Relaxed structures: NbSSe

Superlattices of NbSSe and NbSTe were built with (0001) interfaces. Each has n planes of Se and then n of Te, and n was varied. Each stands free: its atoms and lattice relaxed, so the two kinds of layer share one in-plane lattice. The two pure crystals are given unstrained, in the same structure.

Nb2S2TeSe (R3m), 2 + 2 superlattice, relaxed in PBE+D3(BJ) (VASP):
{"group": "R3m", "cell": {"a": 3.423, "c": 73.699}, "sites": [["Nb", "3a", 0, 0, 0.0041], ["Nb", "3a", 0, 0, 0.2522], ["Nb", "3a", 0, 0, 0.4995], ["Nb", "3a", 0, 0, 0.7514], ["S", "3a", 0, 0, 0.1862], ["S", "3a", 0, 0, 0.4381], ["S", "3a", 0, 0, 0.6902], ["S", "3a", 0, 0, 0.9384], ["Se", "3a", 0, 0, 0.1429], ["Se", "3a", 0, 0, 0.3948], ["Te", "3a", 0, 0, 0.644], ["Te", "3a", 0, 0, 0.8921]]}

NbSTe (R3m), relaxed in PBE+D3(BJ) (VASP):
{"group": "R3m", "cell": {"a": 3.463, "c": 18.791}, "sites": [["Nb", "3a", 0, 0, 0.9902], ["S", "3a", 0, 0, 0.2476], ["Te", "3a", 0, 0, 0.4282]]}
